Hexagonal BaCd5 from first principles

This crystal was derived from BaAg5 (P6/mmm) by replacing Ag by Cd.

Method
We optimised the atoms and lattice with plane-wave r2SCAN in our DFT code, keeping the symmetry. For comparison we relaxed it with the hybrid HSE06 (our DFT code).

Computing times, on virtual CPUs of a shared AMD EPYC server
Method | k-points | One run
r2SCAN (our DFT code) | 7×7×8 | 42 s on 1 CPU
r2SCAN+SOC (our DFT code) | 7×7×8 | 89 s on 2 CPUs
HSE06 (our DFT code) | 6×6×7 | 50 s on 6 CPUs
HSEsol+SOC (our DFT code) | 6×6×7 | 2.2 min on 16 CPUs
One run is the wall time to compute the 6-atom cell from scratch, at fixed geometry with those k-points, plus any analysis of its bands, orbitals and charges, which differs between methods.

The plasma energy is the unscreened one, from the bands' slopes on the Fermi surface, which was sampled on a fine grid of its own, and not on the k-mesh. It is not the plasmon's energy, which is shifted by transitions between bands. Among metals that have been measured, Drude fits to optical data mostly come within 10% of such values for simple and noble metals. They are up to about 40% lower for transition metals and their compounds, and lower still for strongly correlated ones. The mean over directions is a root mean square. The resistivity is only the part that phonons cause in a perfect, ordered crystal, by the Boltzmann equation with harmonic phonons and no thermal expansion. In tests, half of 74 compounds measured 1.1 to 2 times r2SCAN's value, or 1.2 to 2.1 times PBEsol's, in part from their defects. A quarter measured more, carbides often several times as much, and a few about a third less than was computed. The mean over directions is the inverse of the mean conductivity, and is near a polycrystal's value. HSE06 tends to make a metal's bands too wide and its moments too large, so a GGA is often nearer to measurement.

Properties
Property | r2SCAN | HSE06
Formation energy (eV/atom) | −0.276 | −0.267
Volume per atom (Å³) | 26.36 | 27.02
Resistivity from phonons at 300 K (mean over directions), in μΩ cm | 25.3 | n/a
Drude plasma energy (mean over directions), in eV | 5.04 | n/a

It has no band gap in r2SCAN. It has none in HSE06 or HSEsol+SOC either. LDA in the program GPAW disagrees on the volume per atom, giving 23.98 Å³. OFR2 in the program VASP has no result, as it failed a test of convergence.

Stability
At 0 K, r2SCAN finds no imaginary vibration in a supercell of 72 atoms, though the machine-learned potential PET-OMat-S finds a vibration that is very soft or unstable.

Structure
data_BaCd5
_symmetry_space_group_name_H-M 'P6/mmm'
_symmetry_Int_Tables_number 191
_cell_length_a 6.175
_cell_length_b 6.175
_cell_length_c 4.789
_cell_angle_alpha 90
_cell_angle_beta 90
_cell_angle_gamma 120
loop_
_atom_site_label
_atom_site_fract_x
_atom_site_fract_y
_atom_site_fract_z
Cd1 0.3333 0.6667 0
Cd2 0 0.5 0.5
Ba1 0 0 0